Relaxed structures: Cs2CuMnCl6

One point defect at a time was put into Cs2CuMnCl6: Cl vacancy (next to 1 Mn); Cs vacancy; H interstitial. The perfect cell has 30 atoms. Its lattice was held, and the atoms relaxed.

A neutral Cl vacancy (next to 1 Mn) in Cs2CuMnCl6 (I4/mmm), 30-atom cell, spin-polarized, relaxed in r2SCAN:
{"group": "Fmm2", "cell": {"a": 10.197, "b": 29.806, "c": 10.197}, "sites": [["Cl", "4a", 0, 0, 0.2506], ["Cl", "8c", 0, 0.073, 0.9792], ["Cl", "8c", 0, 0.0883, 0.5075], ["Cl", "8c", 0, 0.166, 0.2394], ["Cl", "8c", 0, 0.1671, 0.7582], ["Cl", "8c", 0, 0.2434, 0.4995], ["Cl", "8d", 0.2243, 0, 0.5212], ["Cl", "16e", 0.2385, 0.1665, 0.9997], ["Cs", "8b", 0.25, 0.25, 0.2498], ["Cs", "16e", 0.2446, 0.086, 0.2514], ["Cu", "4a", 0, 0, 0.0171], ["Cu", "8c", 0, 0.166, 0.5064], ["Mn", "4a", 0, 0, 0.4813], ["Mn", "8c", 0, 0.1705, 0.9993]]}

A neutral Cl vacancy (next to 1 Mn) in Cs2CuMnCl6 (I4/mmm), 30-atom cell, spin-polarized, relaxed in PBEsol:
{"group": "Fmm2", "cell": {"a": 10.149, "b": 29.483, "c": 10.149}, "sites": [["Cl", "4a", 0, 0, 0.2537], ["Cl", "8c", 0, 0.0728, 0.9727], ["Cl", "8c", 0, 0.0907, 0.5085], ["Cl", "8c", 0, 0.1645, 0.221], ["Cl", "8c", 0, 0.167, 0.7692], ["Cl", "8c", 0, 0.2388, 0.497], ["Cl", "8d", 0.2202, 0, 0.5285], ["Cl", "16e", 0.2253, 0.1657, 0.9967], ["Cs", "8b", 0.25, 0.25, 0.2473], ["Cs", "16e", 0.2432, 0.0845, 0.2523], ["Cu", "4a", 0, 0, 0.0231], ["Cu", "8c", 0, 0.1653, 0.5187], ["Mn", "4a", 0, 0, 0.4829], ["Mn", "8c", 0, 0.1621, 0.9963]]}

A neutral Cl vacancy (next to 1 Mn) in Cs2CuMnCl6 (I4/mmm), 30-atom cell, spin-polarized, relaxed in r2SCAN+rVV10:
{"group": "Fmm2", "cell": {"a": 10.05, "b": 29.475, "c": 10.05}, "sites": [["Cl", "4a", 0, 0, 0.2502], ["Cl", "8c", 0, 0.075, 0.9807], ["Cl", "8c", 0, 0.0854, 0.5106], ["Cl", "8c", 0, 0.1653, 0.245], ["Cl", "8c", 0, 0.1667, 0.7549], ["Cl", "8c", 0, 0.2454, 0.5], ["Cl", "8d", 0.232, 0, 0.5143], ["Cl", "16e", 0.2427, 0.1659, 0.0005], ["Cs", "8b", 0.25, 0.25, 0.2503], ["Cs", "16e", 0.2445, 0.0851, 0.2514], ["Cu", "4a", 0, 0, 0.0135], ["Cu", "8c", 0, 0.166, 0.5043], ["Mn", "4a", 0, 0, 0.4836], ["Mn", "8c", 0, 0.1686, 0.9995]]}

A neutral Cs vacancy in Cs2CuMnCl6 (I4/mmm), 30-atom cell, spin-polarized, relaxed in r2SCAN:
{"group": "I-4m2", "cell": {"a": 7.211, "c": 29.806}, "sites": [["Cl", "4e", 0, 0, 0.0937], ["Cl", "4e", 0, 0, 0.2418], ["Cl", "4e", 0, 0, 0.4269], ["Cl", "8g", 0.2279, 0.2279, 0], ["Cl", "16j", 0.2283, 0.2285, 0.3323], ["Cs", "2c", 0, 0.5, 0.25], ["Cs", "4f", 0, 0.5, 0.0853], ["Cs", "4f", 0, 0.5, 0.5865], ["Cu", "2b", 0, 0, 0.5], ["Cu", "4e", 0, 0, 0.1682], ["Mn", "2a", 0, 0, 0], ["Mn", "4e", 0, 0, 0.3262]]}

A neutral Cs vacancy in Cs2CuMnCl6 (I4/mmm), 30-atom cell, spin-polarized, relaxed in PBEsol:
{"group": "I-4m2", "cell": {"a": 7.176, "c": 29.483}, "sites": [["Cl", "4f", 0, 0.5, 0.177], ["Cl", "4f", 0, 0.5, 0.5078], ["Cl", "4f", 0, 0.5, 0.6559], ["Cl", "8h", 0.2243, 0.2757, 0.75], ["Cl", "16j", 0.2246, 0.2748, 0.0821], ["Cs", "2a", 0, 0, 0], ["Cs", "4e", 0, 0, 0.1646], ["Cs", "4e", 0, 0, 0.3368], ["Cu", "2c", 0, 0.5, 0.25], ["Cu", "4f", 0, 0.5, 0.5816], ["Mn", "2d", 0, 0.5, 0.75], ["Mn", "4f", 0, 0.5, 0.0753]]}

A neutral Cs vacancy in Cs2CuMnCl6 (I4/mmm), 30-atom cell, spin-polarized, relaxed in r2SCAN+rVV10:
{"group": "I-4m2", "cell": {"a": 7.107, "c": 29.475}, "sites": [["Cl", "4f", 0, 0.5, 0.175], ["Cl", "4f", 0, 0.5, 0.5069], ["Cl", "4f", 0, 0.5, 0.6584], ["Cl", "8h", 0.2327, 0.2673, 0.75], ["Cl", "16j", 0.233, 0.2664, 0.4175], ["Cs", "2a", 0, 0, 0], ["Cs", "4e", 0, 0, 0.165], ["Cs", "4e", 0, 0, 0.3359], ["Cu", "2c", 0, 0.5, 0.25], ["Cu", "4f", 0, 0.5, 0.5821], ["Mn", "2d", 0, 0.5, 0.75], ["Mn", "4f", 0, 0.5, 0.0777]]}

A neutral H interstitial in Cs2CuMnCl6 (I4/mmm), 30-atom cell, spin-polarized, relaxed in r2SCAN:
31
Lattice="0 7.2107 0 7.2107 0 0 -3.6053 -3.6053 -14.9032" pbc="T T T"
Cl 1.717 -1.752 -14.854
Cl -1.665 1.625 -14.883
Cl -1.776 -1.774 -14.827
Mn 0.001 -0.147 -14.814
Cl 1.793 1.74 -14.834
H 2.496 2.436 -13.728
Cl 3.478 3.337 -12.792
Cs 3.622 -0.203 -12.283
Cs -0.084 3.567 -12.285
Cl 0.016 -0.048 -12.187
Cl -1.905 -2.007 -9.898
Cl 1.882 -2.007 -9.89
Cu 0.045 -0.019 -9.877
Cl -1.897 1.778 -9.887
Cl 1.881 1.779 -9.893
Mn 3.598 3.495 -9.635
Cl 0.025 -0.085 -7.584
Cs 3.636 -0.091 -7.387
Cs 0.019 3.524 -7.385
Cl 3.636 3.518 -7.174
Mn 0.055 -0.069 -4.972
Cl 1.795 1.675 -4.934
Cl 5.526 1.663 -4.93
Cu 3.649 3.571 -4.864
Cl 1.79 5.399 -4.938
Cl 5.518 5.4 -4.926
Cl 3.677 3.586 -2.557
Cs 3.676 -0.016 -2.515
Cs 0.054 3.518 -2.509
Cl 0.08 -0.079 -2.367
Cu 0.531 7.16 -0.163

A neutral H interstitial in Cs2CuMnCl6 (I4/mmm), 30-atom cell, spin-polarized, relaxed in PBEsol:
31
Lattice="0 7.1762 0 7.1762 0 0 -3.5881 -3.5881 -14.7417" pbc="T T T"
Cl 1.678 -1.713 -14.686
Mn 0.024 -0.112 -14.666
Cl -1.627 1.59 -14.693
Cl 1.748 1.685 -14.716
Cl -1.717 -1.736 -14.639
H 2.531 2.472 -13.609
Cl 3.446 3.323 -12.713
Cs 3.588 -0.212 -12.164
Cs -0.067 3.555 -12.166
Cl 0.017 -0.036 -11.984
Cl -1.977 -2.104 -9.799
Cl 1.949 -2.11 -9.771
Cu 0.03 0.165 -9.776
Cl -1.965 1.809 -9.768
Cl 1.946 1.803 -9.757
Mn 3.577 3.46 -9.497
Cl 0.007 -0.128 -7.594
Cs 3.61 -0.115 -7.314
Cs 0.01 3.471 -7.309
Cl 3.612 3.472 -7.028
Cl 1.686 1.535 -4.9
Cl 5.578 1.529 -4.897
Cl 1.69 5.404 -4.891
Cl 5.561 5.404 -4.89
Mn 0.045 -0.084 -4.849
Cu 3.624 3.859 -4.813
Cl 3.644 3.573 -2.596
Cs 3.654 0.004 -2.469
Cs 0.043 3.459 -2.45
Cl 0.006 -0.113 -2.304
Cu 0.694 7.122 -0.185

A neutral H interstitial in Cs2CuMnCl6 (I4/mmm), 30-atom cell, spin-polarized, relaxed in r2SCAN+rVV10:
31
Lattice="0 7.1065 0 7.1065 0 0 -3.5533 -3.5533 -14.7377" pbc="T T T"
Cl -1.707 -1.795 -14.68
Cl 1.779 -1.77 -14.704
Mn 0.019 -0.12 -14.663
Cl -1.657 1.67 -14.708
Cl 1.843 1.739 -14.621
H 2.513 2.419 -13.432
Cl 3.431 3.316 -12.493
Cs 3.6 -0.201 -12.168
Cs -0.088 3.503 -12.167
Cl 0.036 -0.063 -12.123
Cl -1.847 -1.956 -9.799
Cl 1.82 -1.943 -9.788
Cu 0.029 -0.076 -9.775
Cl -1.833 1.712 -9.787
Cl 1.826 1.718 -9.791
Mn 3.539 3.429 -9.59
Cl 0.018 -0.093 -7.449
Cs 3.574 -0.094 -7.315
Cs 0.017 3.464 -7.314
Cl 3.575 3.464 -7.156
Mn 0.041 -0.072 -4.929
Cl 1.788 1.675 -4.878
Cl 5.409 1.668 -4.883
Cl 1.781 5.295 -4.884
Cl 5.405 5.292 -4.884
Cu 3.602 3.497 -4.825
Cs 3.603 -0.029 -2.473
Cs 0.072 3.48 -2.473
Cl 3.644 3.539 -2.479
Cl 0.037 -0.077 -2.416
Cu 0.326 0.047 -0.173
